Crystal record: Hf6NiSe2 (P-62m)

The starting structure is a calculated one from the Alexandria database (agm002227348).

How was it computed?
The geometry is from r2SCAN (our DFT code, 500 eV cutoff) under symmetry constraints. Single-point runs followed with the hybrid HSE06 (our DFT code). Values from PBEsol (our DFT code) follow a separate relaxation.

Computing times, on virtual CPUs of a shared AMD EPYC server
Method | k-points | One run
r2SCAN (our DFT code) | 5×5×9 | 71 s on 1 CPU
r2SCAN (VASP) | 5×5×9 | not given
PBEsol (our DFT code) | 5×5×9 | 62 s on 1 CPU
r2SCAN-L (VASP) | 5×5×9 | not given
r2SCAN (our DFT code, second run) | 5×5×9 | 42 s on 1 CPU
HSE06 (our DFT code) | 5×5×9 | 72 s on 8 CPUs
PBEsol+DMFT (w2dynamics) | 10×6×6 | not given
One run is the wall time to compute the 9-atom cell from scratch, at fixed geometry with those k-points, plus any analysis of its bands, orbitals and charges, which differs between methods. DMFT's k-points and times are for primitive cells, which can have fewer atoms, and one run covers its bands and all the iterations of its loop.

The properties listed below are for a state with no moment on Ni. HSE06 tends to make a metal's bands too wide and its moments too large, so a GGA is often nearer to measurement. The density of states is a broadened average over interpolated bands, and can be 20% or more from the value at the Fermi level itself.

Where are the atoms?
The crystal is hexagonal (P-62m). Its primitive cell in JSON:
{"lattice_angstrom": [[7.3686, 0.0, 0.0], [-3.6843, 6.3814, 0.0], [0.0, 0.0, 3.5743]], "species": ["Ni", "Se", "Se", "Hf", "Hf", "Hf", "Hf", "Hf", "Hf"], "fractional": [[0.0, 0.0, 0.0], [0.3333, 0.6667, 0.5], [0.6667, 0.3333, 0.5], [0.4122, 0.0, 0.0], [0.5878, 0.5878, 0.0], [0.0, 0.4122, 0.0], [0.755, 0.0, 0.5], [0.245, 0.245, 0.5], [0.0, 0.755, 0.5]]}

What does the calculation predict?
Formation energy (eV/atom): r2SCAN gives −0.662, PBEsol gives −0.669
Volume per atom (Å³): r2SCAN gives 18.67, PBEsol gives 18.25
Bulk modulus (GPa): PBEsol gives 142
Density of states at E_F (states/eV per atom): r2SCAN gives 0.48, HSE06 gives 0.40, PBEsol gives 0.53
Shear modulus (GPa): PBEsol gives 71

It has no band gap in r2SCAN, and the states at the Fermi level are mainly Hf d. It has none in HSE06 either. Dynamical mean-field theory (PBEsol+DMFT in w2dynamics; U = 8.5 eV and J = 0.93 eV on Ni d; a static U of 3 eV on Se p) describes the paramagnet at 600 K. Such results depend on U and J, and some true Mott insulators stay metals. The paramagnet is a Fermi liquid. It has a mass enhancement of 1.0 and no large unscreened d moment.

What is known of its stability?
At 0 K, PBEsol finds no imaginary vibration at the zone centre.